Relaxed structures: GaBP2

In strained GaBP2, one P atom in 14 (next to 3 B and 1 Ga) was replaced by Si, S or Sn. All runs used one cell of 28 atoms, in which the atoms and the lattice normal to the strained plane relaxed.

Si substituting for P (next to 3 B and 1 Ga) in GaBP2 (R3m), under +1.6% of biaxial strain in the (0001) plane ({111} on the underlying cubic axes), 1 in 14, relaxed in PBE (VASP):
{"group": "R3", "cell": {"a": 9.53, "c": 17.77}, "sites": [["B", "3a", 0, 0, 0.6416], ["B", "9b", 0.047, 0.2383, 0.3081], ["B", "9b", 0.1402, 0.7154, 0.6409], ["Ga", "3a", 0, 0, 0.1398], ["Ga", "9b", 0.0486, 0.2384, 0.8089], ["Ga", "9b", 0.1436, 0.7162, 0.1409], ["P", "3a", 0, 0, 0.5304], ["P", "9b", 0.047, 0.2365, 0.1979], ["P", "9b", 0.0484, 0.237, 0.6754], ["P", "9b", 0.1416, 0.7157, 0.5304], ["P", "9b", 0.1416, 0.7127, 0.008], ["Si", "3a", 0, 0, 0.0065]]}

S substituting for P (next to 3 B and 1 Ga) in GaBP2 (R3m), under +1.6% of biaxial strain in the (0001) plane ({111} on the underlying cubic axes), 1 in 14, spin-polarized, relaxed in PBE (VASP):
28
Lattice="5.3756 -1.0235 5.8358 -1.8284 5.2153 5.8866 -3.6294 -4.1429 5.8691" pbc="T T T"
P -0.004 -0.049 2.364
P -0.038 -2.07 4.931
P -1.805 1.063 4.924
P 1.765 1.054 4.972
Ga -1.815 -1.01 5.892
Ga 1.744 -1.029 5.914
Ga -0.03 2.111 5.917
P -0.177 -4.077 8.252
P -1.79 -0.976 8.255
P 1.765 -1.004 8.26
P -0.148 2.17 8.276
B 1.734 -3.106 8.814
B 3.671 -0.084 8.806
B -3.513 -0.003 8.826
B -1.862 -3.041 8.863
B -0.041 0.042 8.89
B -1.902 3.123 8.853
B 1.205 3.462 8.966
P 1.787 -3.105 10.762
P -3.665 0.017 10.779
P 1.694 3.181 10.777
P -0.074 0.035 10.857
Ga -0.003 -2.085 11.701
Ga 1.753 1.089 11.698
Ga 3.532 4.173 11.706
Ga -1.904 1.076 11.778
S 0.231 -2.215 14.032
P 1.7 1.063 14.065

Sn substituting for P (next to 3 B and 1 Ga) in GaBP2 (R3m), under +1.6% of biaxial strain in the (0001) plane ({111} on the underlying cubic axes), 1 in 14, relaxed in PBE (VASP):
{"group": "R3", "cell": {"a": 9.53, "c": 17.912}, "sites": [["B", "3a", 0, 0, 0.6416], ["B", "9b", 0.0451, 0.2396, 0.3081], ["B", "9b", 0.1241, 0.7199, 0.6388], ["Ga", "3a", 0, 0, 0.1494], ["Ga", "9b", 0.0499, 0.2377, 0.8094], ["Ga", "9b", 0.1451, 0.7168, 0.1391], ["P", "3a", 0, 0, 0.5302], ["P", "9b", 0.0478, 0.2407, 0.1991], ["P", "9b", 0.0484, 0.2329, 0.6759], ["P", "9b", 0.1391, 0.7175, 0.5298], ["P", "9b", 0.1399, 0.7075, 0.0068], ["Sn", "3a", 0, 0, 0.0078]]}
